Relaxed structures: AlNbO4

Films of AlNbO4 were cut with (100) or (110) faces. Each has the bulk's composition, and bare surfaces. Indices refer to the conventional cell of the ordered crystal (I41md). On the tetragonal axes of the simpler crystal in which Al and Nb aren't told apart, (100) is of the type {110} and (110) is of the type {100}. The in-plane lattice was held at the bulk's, and all atoms relaxed.

AlNbO4 (I41md), relaxed in HSE06:
{"group": "I4_1md", "cell": {"a": 6.457, "c": 5.894}, "sites": [["Al", "4a", 0, 0, 0.7509], ["Nb", "4a", 0, 0, 0.2402], ["O", "8b", 0, 0.1945, 0.5151], ["O", "8b", 0, 0.1988, 0.0019]]}

AlNbO4 (I41md), relaxed in r2SCAN+D3(BJ):
{"group": "I4_1md", "cell": {"a": 6.449, "c": 5.909}, "sites": [["Al", "4a", 0, 0, 0.7513], ["Nb", "4a", 0, 0, 0.2401], ["O", "8b", 0, 0.1945, 0.5165], ["O", "8b", 0, 0.1997, 0.0004]]}

The (100) surface of AlNbO4 (I41md), 9.7 Å film, relaxed in HSE06:
36
Lattice="6.4567 0 0 0 5.8948 0 0 0 22.0561" pbc="T T F"
O 0 1.493 6.553
O 0 4.334 6.622
Nb 0 5.887 7.547
O 2.06 5.816 7.6
O 4.397 5.816 7.6
O 2.016 2.949 7.687
O 4.441 2.949 7.687
Al 0 2.896 7.805
Nb 3.228 1.489 7.949
Al 3.228 4.395 7.904
O 0 1.437 9.092
O 0 4.273 9.115
O 3.228 4.474 9.737
O 3.228 1.398 9.781
Al 3.228 0.005 11.028
Al 0 1.493 11.028
O 1.323 2.856 11.028
O 5.133 2.856 11.028
Nb 3.228 3.089 11.028
Nb 0 4.55 11.028
O 1.332 5.894 11.028
O 5.125 5.894 11.028
O 3.228 1.398 12.275
O 3.228 4.474 12.319
O 0 4.273 12.941
O 0 1.437 12.964
Nb 3.228 1.489 14.107
Al 3.228 4.395 14.152
Al 0 2.896 14.251
O 2.016 2.949 14.369
O 4.441 2.949 14.369
O 2.06 5.816 14.456
O 4.397 5.816 14.456
Nb 0 5.887 14.509
O 0 4.334 15.434
O 0 1.493 15.503

The (100) surface of AlNbO4 (I41md), 9.7 Å film, relaxed in PBEsol:
36
Lattice="6.4678 0 0 0 5.907 0 0 0 22.0561" pbc="T T F"
O 0 1.503 6.536
O 0 4.343 6.607
Nb 0 5.904 7.545
O 2.061 5.826 7.588
O 4.407 5.826 7.588
O 2.011 2.957 7.676
O 4.457 2.957 7.676
Al 0 2.904 7.794
Nb 3.234 1.489 7.944
Al 3.234 4.401 7.893
O 0 1.435 9.094
O 0 4.276 9.108
O 3.234 4.488 9.729
O 3.234 1.402 9.784
O 1.34 0.001 11.028
Al 3.234 0.004 11.028
O 5.128 0.001 11.028
Al 0 1.493 11.028
O 1.32 2.86 11.028
O 5.147 2.86 11.028
Nb 3.234 3.097 11.028
Nb 0 4.557 11.028
O 3.234 1.402 12.272
O 3.234 4.488 12.328
O 0 4.276 12.948
O 0 1.435 12.962
Nb 3.234 1.489 14.112
Al 3.234 4.401 14.163
Al 0 2.904 14.262
O 2.011 2.957 14.38
O 4.457 2.957 14.38
O 2.061 5.826 14.468
O 4.407 5.826 14.468
Nb 0 5.904 14.511
O 0 4.343 15.449
O 0 1.503 15.52

The (100) surface of AlNbO4 (I41md), 9.7 Å film, relaxed in r2SCAN:
36
Lattice="6.4671 0 0 0 5.9182 0 0 0 22.0561" pbc="T T F"
O 0 1.508 6.543
O 0 4.346 6.609
Nb 0 5.911 7.539
O 2.062 5.83 7.596
O 4.405 5.83 7.596
O 2.013 2.968 7.688
O 4.455 2.968 7.688
Al 0 2.91 7.798
Nb 3.234 1.493 7.941
Al 3.234 4.41 7.904
O 0 1.447 9.093
O 0 4.284 9.108
O 3.234 4.5 9.734
O 3.234 1.397 9.781
O 1.337 0.007 11.028
Al 3.234 0.003 11.028
O 5.13 0.007 11.028
Al 0 1.498 11.028
O 1.321 2.861 11.028
O 5.146 2.861 11.028
Nb 3.234 3.099 11.028
Nb 0 4.57 11.028
O 3.234 1.397 12.275
O 3.234 4.5 12.322
O 0 4.284 12.948
O 0 1.447 12.964
Nb 3.234 1.493 14.115
Al 3.234 4.41 14.152
Al 0 2.91 14.258
O 2.013 2.968 14.368
O 4.455 2.968 14.368
O 2.062 5.83 14.461
O 4.405 5.83 14.461
Nb 0 5.911 14.518
O 0 4.346 15.447
O 0 1.508 15.513

The (100) surface of AlNbO4 (I41md), 9.7 Å film, relaxed in r2SCAN+D3(BJ):
36
Lattice="6.449 0 0 0 5.9093 0 0 0 22.0561" pbc="T T F"
O 0 1.506 6.545
O 0 4.339 6.609
Nb 0 5.902 7.542
O 2.056 5.82 7.601
O 4.393 5.82 7.601
O 2.004 2.964 7.694
O 4.445 2.964 7.694
Al 0 2.905 7.801
Nb 3.225 1.491 7.945
Al 3.225 4.403 7.908
O 0 1.445 9.095
O 0 4.279 9.109
O 3.225 4.495 9.736
O 3.225 1.396 9.783
O 1.334 0.009 11.028
Al 3.225 0.004 11.028
O 5.115 0.009 11.028
Al 0 1.493 11.028
O 1.315 2.856 11.028
O 5.134 2.856 11.028
Nb 3.225 3.095 11.028
Nb 0 4.561 11.028
O 3.225 1.396 12.273
O 3.225 4.495 12.32
O 0 4.279 12.947
O 0 1.445 12.961
Nb 3.225 1.491 14.111
Al 3.225 4.403 14.148
Al 0 2.905 14.255
O 2.004 2.964 14.363
O 4.445 2.964 14.363
O 2.056 5.82 14.455
O 4.393 5.82 14.455
Nb 0 5.902 14.514
O 0 4.339 15.447
O 0 1.506 15.511

The (110) surface of AlNbO4 (I41md), 9.1 Å film, relaxed in HSE06:
24
Lattice="5.4343 -0.001 0 -2.2363 4.9528 0 0 0 21.6903" pbc="T T F"
O 2.112 0.441 6.477
O 3.815 2.702 6.463
Nb -0.498 3.85 7.353
Al 3.404 1.253 7.554
O 1.294 4.416 8.213
O -0.367 1.849 8.288
O -1.539 4.404 8.791
O 2.344 1.981 8.856
Al 2.32 3.749 9.604
Nb 0.702 1.378 9.759
O 4.621 0.415 10.555
O 0.818 3.023 10.62
O 1.904 0.416 11.136
O 3.535 3.023 11.071
Nb 3.419 1.377 11.931
Al -0.397 3.75 12.086
O -0.373 1.981 12.834
O 1.178 4.404 12.9
O 2.35 1.849 13.403
O -1.423 4.416 13.478
Al 0.687 1.254 14.136
Nb 2.219 3.849 14.337
O 4.829 0.44 15.213
O 1.098 2.703 15.227

The (110) surface of AlNbO4 (I41md), 9.1 Å film, relaxed in PBEsol:
24
Lattice="5.4442 0 0 -2.2395 4.9622 0 0 0 21.6903" pbc="T T F"
O 2.117 0.448 6.467
O 3.808 2.712 6.46
Nb -0.497 3.856 7.352
Al 3.414 1.25 7.549
O 1.305 4.415 8.207
O -0.365 1.848 8.276
O -1.535 4.416 8.798
O 2.351 1.975 8.862
Al 2.331 3.753 9.607
Nb 0.701 1.385 9.767
O 4.618 0.417 10.548
O 0.818 3.047 10.628
O 1.896 0.417 11.142
O 3.54 3.047 11.062
Nb 3.423 1.385 11.923
Al -0.391 3.753 12.084
O -0.371 1.975 12.828
O 1.187 4.416 12.893
O 2.357 1.848 13.415
O -1.417 4.415 13.483
Al 0.692 1.25 14.142
Nb 2.225 3.856 14.338
O 4.839 0.448 15.223
O 1.086 2.712 15.231

The (110) surface of AlNbO4 (I41md), 9.1 Å film, relaxed in r2SCAN:
24
Lattice="5.4469 0.0049 0 -2.2361 4.9667 0 0 0 21.6903" pbc="T T F"
O 2.112 0.458 6.477
O 3.81 2.716 6.461
Nb -0.494 3.861 7.346
Al 3.414 1.259 7.552
O 1.31 4.432 8.211
O -0.365 1.842 8.274
O -1.532 4.408 8.798
O 2.36 1.99 8.859
Al 2.334 3.762 9.606
Nb 0.706 1.385 9.762
O 4.624 0.418 10.55
O 0.823 3.047 10.62
O 1.901 0.415 11.141
O 3.546 3.049 11.07
Nb 3.429 1.387 11.929
Al -0.389 3.76 12.084
O -0.363 1.988 12.831
O 1.191 4.411 12.893
O 2.358 1.844 13.416
O -1.414 4.43 13.479
Al 0.69 1.257 14.139
Nb 2.23 3.863 14.344
O 4.836 0.461 15.213
O 1.087 2.714 15.229

The (110) surface of AlNbO4 (I41md), 9.1 Å film, relaxed in r2SCAN+D3(BJ):
24
Lattice="5.4337 0.0081 0 -2.2278 4.956 0 0 0 21.6903" pbc="T T F"
O 2.102 0.462 6.482
O 3.795 2.717 6.465
Nb -0.49 3.852 7.349
Al 3.407 1.258 7.554
O 1.314 4.421 8.21
O -0.358 1.836 8.27
O -1.521 4.397 8.806
O 2.36 1.985 8.866
Al 2.332 3.755 9.61
Nb 0.705 1.383 9.763
O 4.607 0.422 10.547
O 0.82 3.046 10.619
O 1.891 0.418 11.144
O 3.537 3.05 11.072
Nb 3.422 1.387 11.927
Al -0.385 3.751 12.08
O -0.356 1.981 12.824
O 1.196 4.401 12.884
O 2.358 1.84 13.42
O -1.403 4.417 13.48
Al 0.69 1.254 14.136
Nb 2.227 3.856 14.341
O 4.819 0.466 15.209
O 1.078 2.713 15.225
